Computed properties of WPt3CuAg (I4/mmm)

WPt3CuAg was derived from WPt3Cu2 (P4/mmm) by replacing 50% of the Cu by Ag in an ordered pattern.

How was it computed?
Structure relaxed by r2SCAN in the program VASP. Relaxed separately: PBEsol (VASP) and the machine-learned potential PET-OMAD-S.

Computing times, on virtual CPUs of a shared AMD EPYC server
Method | k-points | One run
r2SCAN (VASP) | 8×8×8 | 4.2 min on 16 CPUs
PBEsol (VASP) | 8×8×8 | 3.1 min on 6 CPUs
OFR2 (VASP) | 8×8×8 | 3.2 min on 12 CPUs
revTPSS (VASP) | 8×8×8 | 7.1 min on 16 CPUs
PET-OMAD-S | n/a | under 1 s on 1 CPU
One run is the wall time to compute the 12-atom cell from scratch, at fixed geometry with those k-points, plus any analysis of its bands, orbitals and charges, which differs between methods.

Optical values are for the mean permittivity over polarisations, from direct transitions, broadened by 0.1 eV or more, and lack excitons, local fields and phonons. They have a k-mesh of their own (12×12×12), which can leave them a few per cent off. Free electrons have Gaussian fillings of 0.2 eV here, and an assumed damping of 0.1 eV. In tests on known metals, the reflectance of orange or red light was typically 5 points off, but up to 30 in coloured ones such as copper and gold.

Where are the atoms?
The crystal is tetragonal (I4/mmm). Its primitive cell in fractional coordinates:
a, b, c = 3.948, 3.948, 11.959 Å; α, β, γ = 99.5°, 99.5°, 90°
Ag 0.1671 0.1671 0.3342
Ag 0.8329 0.8329 0.6658
Cu 0.6699 0.6699 0.3398
Cu 0.3301 0.3301 0.6602
W 0 0 0
W 0.5 0.5 0
Pt 0.25 0.75 0.5
Pt 0.75 0.25 0.5
Pt 0.0807 0.5807 0.1614
Pt 0.5807 0.0807 0.1614
Pt 0.4193 0.9193 0.8386
Pt 0.9193 0.4193 0.8386

What does the calculation predict?
Property | Method and value
Formation energy (eV/atom) | r2SCAN gives −0.142, PBEsol gives −0.146, PET-OMAD-S gives −0.138
Volume per atom (Å³) | r2SCAN gives 15.10, PBEsol gives 14.77, PET-OMAD-S gives 14.75
Reflectance at 589 nm (%) | r2SCAN gives 58.1, PBEsol gives 58.7
Refractive index at 589 nm | r2SCAN gives 2.91, PBEsol gives 3.20

It has no band gap in r2SCAN, and the states at the Fermi level are mainly Pt d and W d.

What is known of its stability?
At 0 K, PET-OMAD-S finds no imaginary vibration in a supercell of 48 atoms. Its r2SCAN energy of mixing from WPt3Cu2 and WPt3Ag2 in the P4/mmm structure is +35 meV/atom.